Relaxed structures: BP

Biaxial strain was applied to BP in the (001) plane. Positive strain is tensile. The atoms and the rest of the lattice relaxed, so that the only stress is the imposed one.

BP (F-43m), +0.8% biaxial strain in the (001) plane, relaxed in PBE (VASP):
{"group": "I-4m2", "cell": {"a": 3.24, "c": 4.531}, "sites": [["B", "2a", 0, 0, 0], ["P", "2d", 0, 0.5, 0.75]]}

BP (F-43m), +1.6% biaxial strain in the (001) plane, relaxed in PBE (VASP):
{"group": "I-4m2", "cell": {"a": 3.266, "c": 4.515}, "sites": [["B", "2a", 0, 0, 0], ["P", "2d", 0, 0.5, 0.75]]}

BP (F-43m), +2.4% biaxial strain in the (001) plane, relaxed in PBE (VASP):
{"group": "I-4m2", "cell": {"a": 3.292, "c": 4.499}, "sites": [["B", "2a", 0, 0, 0], ["P", "2d", 0, 0.5, 0.75]]}

BP (F-43m), +2.4% biaxial strain in the (001) plane, other dimensions held, relaxed in PBE (VASP):
{"group": "I-4m2", "cell": {"a": 3.292, "c": 4.546}, "sites": [["B", "2a", 0, 0, 0], ["P", "2d", 0, 0.5, 0.75]]}
